Monoclinic Mg2CdCu3O6 from first principles

Mg2CdCu3O6 was built from Mg2CdZn3O6 (Cm; itself made from ZnO by substitution) by replacing Zn by Cu.

The geometry is from PBE (VASP, 520 eV cutoff) under symmetry constraints. Values from the machine-learned potential MACE-MPA-0 follow a separate relaxation.

Computing times, on virtual CPUs of a shared server
Method | k-points | One run
PBE (VASP) | 10×10×4 | 5.9 min on 16 CPUs
MACE-MPA-0 | n/a | under 1 s on 1 CPU
One run is the wall time to compute the 12-atom cell from scratch, at fixed geometry with those k-points, plus any analysis of its bands, orbitals and charges, which differs between methods.

PBE often misses the gap of magnetic compounds like this one. The spins were started parallel, and another order may lie lower.

{"space_group": "Cm (No. 8)", "abc_angstrom": [11.763, 3.397, 7.93], "angles": [90, 107.25, 90], "sites": [["O", "2a", 0.8715, 0, 0.813], ["O", "2a", 0.2216, 0, 0.1177], ["O", "2a", 0.5012, 0, 0.151], ["O", "2a", 0.9049, 0, 0.4173], ["O", "2a", 0.1904, 0, 0.4864], ["O", "2a", 0.5578, 0, 0.7282], ["Mg", "2a", 0.0918, 0, 0.2309], ["Mg", "2a", 0.7829, 0, 0.5538], ["Cu", "2a", 0.3817, 0, 0.2927], ["Cu", "2a", 0.0607, 0, 0.6071], ["Cu", "2a", 0.4607, 0, 0.8894], ["Cd", "2a", 0.7355, 0, 0.9518]]}

Property | Method and value
Formation energy (eV/atom) | PBE gives −1.214, MACE-MPA-0 gives −1.342
Spin moment per atom (μB) | PBE gives 0.21
Volume per atom (Å³) | PBE gives 12.61, MACE-MPA-0 gives 12.65
Bulk modulus (GPa) | MACE-MPA-0 gives 106

It has no band gap in PBE, and the states at the Fermi level are mainly Cu d and O p.

At 0 K, MACE-MPA-0 finds no imaginary vibration in a supercell of 24 atoms.